Trigonal ZrVC2 from first principles

This crystal was modelled from ZrSiC2 (R3m; itself made from SiC by substitution) by replacing Si by V.

Method
Structure relaxed by r2SCAN in the program VASP. Also run on that structure: LDA (VASP). Relaxed separately: PBEsol (Quantum ESPRESSO) and the machine-learned potential MACE-MPA-0.

Computing times, on virtual CPUs of a shared server
Method | k-points | One run
r2SCAN (VASP) | 14×14×14 | not given
r2SCAN (GPAW) | 14×14×14 | 6.1 min on 8 CPUs
PBEsol (Quantum ESPRESSO) | 14×14×14 | not given
LDA (VASP) | 14×14×14 | not given
SCAN (VASP) | 14×14×14 | not given
MACE-MPA-0 | n/a | under 1 s on 1 CPU
One run is the wall time to compute the 4-atom cell from scratch, at fixed geometry with those k-points, plus any analysis of its bands, orbitals and charges, which differs between methods.

The density of states is a broadened average over interpolated bands, and can be 20% or more from the value at the Fermi level itself. The formation energy's elemental references include diamond-cubic C. The Fermi velocity is from interpolated bands, which at times puts it 10 to 20% too low.

Structure
{"space_group": "R3m (No. 160, hexagonal axes)", "abc_angstrom": [3.398, 3.398, 16.573], "angles": [90, 90, 120], "sites": [["C", "3a", 0, 0, 0.9885], ["C", "3a", 0, 0, 0.5113], ["V", "3a", 0, 0, 0.6253], ["Zr", "3a", 0, 0, 0.1249]]}

Stability
At 0 K, PBEsol finds no imaginary vibration at the zone centre.

Properties
Property | r2SCAN | PBEsol | MACE-MPA-0 | LDA
Formation energy (eV/atom) | −0.163 | 0.029 | −0.097 | n/a
Volume per atom (Å³) | 13.81 | 13.45 | 13.85 | n/a
Bulk modulus (GPa) | n/a | 179 | 181 | n/a
Density of states at E_F (states/eV per atom) | 0.56 | 0.61 | n/a | 0.65
Shear modulus (GPa) | n/a | 48 | 52 | n/a
Debye temperature from elasticity (K) | n/a | 431 | 450 | n/a
Highest phonon at Γ (cm⁻¹) | n/a | 718 | 635 | n/a
Mean Fermi velocity (10⁵ m/s) | 2.8 | 2.6 | n/a | 2.5

It has no band gap in r2SCAN, and the states at the Fermi level are mainly V d and Zr d.